Trigonal Ge4Te3Se from first principles

Ge4Te3Se was built from GeTe (R-3m) by replacing 25% of the Te by Se in an ordered pattern.

How was it computed?
We optimised the atoms and lattice with plane-wave rVV10 in our DFT code, keeping the symmetry. We then ran the hybrid HSE06 (our DFT code) and r2SCAN+rVV10 (VASP) on the result.

Computing times, on virtual CPUs of a shared AMD EPYC server
Method | k-points | One run
rVV10 (our DFT code) | 5×5×5 | 45 s on 2 CPUs
SCAN+rVV10 (VASP) | 5×5×5 | not given
r2SCAN+rVV10 (VASP) | 5×5×5 | not given
HSE06 (our DFT code) | 5×5×5 | 52 s on 16 CPUs
One run is the wall time to compute the 16-atom cell from scratch, at fixed geometry with those k-points, plus any analysis of its bands, orbitals and charges, which differs between methods.

Spin-orbit coupling is left out of the properties listed below, though the crystal holds Te. The geometry comes from the rVV10 functional, which tends to make lattice constants too large, by up to about 3%.

Where are the atoms?
The crystal is trigonal (R-3m). Its primitive cell in fractional coordinates:
a, b, c = 8.117, 8.117, 9.381 Å; α, β, γ = 90°, 115.64°, 60°
Ge 0.7469 0.1327 0.6265
Ge 0.7469 0.6204 0.6265
Ge 0.2523 0.1238 0.6285
Ge 0.2592 0.6204 0.6265
Ge 0.2531 0.8673 0.3735
Ge 0.2531 0.3796 0.3735
Ge 0.7477 0.8762 0.3715
Ge 0.7408 0.3796 0.3735
Te 0.2079 0.8949 0.813
Te 0.2079 0.3972 0.813
Te 0.7102 0.8949 0.813
Te 0.7921 0.1051 0.187
Te 0.7921 0.6028 0.187
Te 0.2898 0.1051 0.187
Se 0.6919 0.4041 0.7878
Se 0.3081 0.5959 0.2122

What does the calculation predict?
Property | Method and value
Band gap (eV) | rVV10 gives 0.02, HSE06 gives 0.28, r2SCAN+rVV10 gives 0.12
Formation energy (eV/atom) | rVV10 gives −0.129
Volume per atom (Å³) | rVV10 gives 28.98
Bulk modulus (GPa) | rVV10 gives 27

What has been measured?
A sample of this composition has been made, with a cell that fits R3m (Shekhawat et al., 2021).

What is known of its stability?
The polar vibrations of monochalcogenides of Ge, Sn or Pb are sensitive to the pseudopotential, the basis and, with a narrow gap or none, the k-mesh. Under one functional, two programs can differ on them by tens of cm⁻¹, and even on whether the cell is stable, so a difference between methods needn't come from the functional. At 0 K, rVV10 finds no imaginary vibration at the zone centre. Its rVV10 energy of mixing from GeTe and GeSe in the R-3m structure is +6 meV/atom.